Crystal record: ScInB2O6 (R-3)

This crystal was derived from ScBO3 (R-3c) by making a 1 + 1 superlattice of Sc and In (0001) planes.

PBEsol: plane-wave DFT (VASP), gave the structure
MACE-MPA-0: machine-learned potential, relaxed for itself
LAK: meta-GGA DFT (VASP), at the PBEsol geometry

Computing times, on virtual CPUs of a shared server
Method | k-points | One run
PBEsol (VASP) | 7×7×7 | 2 min on 1 CPU
LAK (VASP) | 7×7×7 | 4.6 min on 2 CPUs
MACE-MPA-0 | n/a | under 1 s on 1 CPU
One run is the wall time to compute the 10-atom cell from scratch, at fixed geometry with those k-points, plus any analysis of its bands, orbitals and charges, which differs between methods.

Trigonal, R-3 (No. 148, hexagonal axes), with a = 4.813 Å, c = 15.311 Å
B 6c (0, 0, 0.2502)
O 18f (0.3746, 0.0509, 0.0826)
In 3b (0, 0, 1/2)
Sc 3a (0, 0, 0)

Sc has 6 O at 2.11 Å; In has 6 O at 2.18 Å; B has 3 O at 1.38 Å.

At 0 K, MACE-MPA-0 finds no imaginary vibration in a supercell of 80 atoms.

Property | Method and value
Band gap (eV) | PBEsol gives 4.08, LAK gives 5.12
Formation energy (eV/atom) | PBEsol gives −2.625, MACE-MPA-0 gives −2.699
Volume per atom (Å³) | PBEsol gives 10.24, MACE-MPA-0 gives 10.61
Bulk modulus (GPa) | MACE-MPA-0 gives 150
Harmonic-mean electron mass (m_e) | PBEsol gives 0.676
Harmonic-mean hole mass (m_e) | PBEsol gives 1.50

In PBEsol the gap is indirect; the valence edge is mainly O p; the conduction edge is mainly In s and O s.